Computed properties of Sr2NbSnO6 (C2/m)

Sr2NbSnO6 was modelled from Sr2RuSnO6 (C2/m; itself made from SrRuO3 by substitution) by replacing Ru by Nb.

How was it computed?
The geometry is from PBE (VASP, 520 eV cutoff) under symmetry constraints. Values from the machine-learned potential SevenNet-l3i5 follow a separate relaxation.

Computing times, on virtual CPUs of a shared server
Method | k-points | One run
PBE (VASP) | 7×7×7 | 3 min on 4 CPUs
r2SCAN+rVV10 (VASP) | 7×7×7 | 4.5 min on 8 CPUs
SevenNet-l3i5 | n/a | under 1 s on 1 CPU
One run is the wall time to compute the 10-atom cell from scratch, at fixed geometry with those k-points, plus any analysis of its bands, orbitals and charges, which differs between methods.

A machine-learned potential finds that this structure, once disturbed, distorts and gains at least 52 meV per atom. The density of states is a broadened average over interpolated bands, and can be 20% or more from the value at the Fermi level itself.

Where are the atoms?
The crystal is monoclinic (C2/m). Its primitive cell in POSCAR format:
Sr2NbSnO6
1.0
-3.0077 2.9216 4.1363
-3.0077 -2.9216 4.1363
5.9035 0 -0.0196
O Sr Nb Sn
6 2 1 1
Direct
0.2916 0.8104 0.785
0.2352 0.2352 0.645
0.1896 0.7084 0.215
0.8104 0.2916 0.785
0.7648 0.7648 0.355
0.7084 0.1896 0.215
0.2518 0.2518 0.2392
0.7482 0.7482 0.7608
0 0 0.5
0.5 0.5 0

What does the calculation predict?
Property | Method and value
Formation energy (eV/atom) | PBE gives −2.512, SevenNet-l3i5 gives −2.458
Volume per atom (Å³) | PBE gives 14.23, SevenNet-l3i5 gives 13.86
Bulk modulus (GPa) | SevenNet-l3i5 gives 121
Density of states at E_F (states/eV per atom) | PBE gives 0.19

It has no band gap in PBE, and the states at the Fermi level are mainly O p and Sn s.

What is known of its stability?
At 0 K, SevenNet-l3i5 finds it unstable, with imaginary vibration in a supercell of 80 atoms (down to 66i cm⁻¹).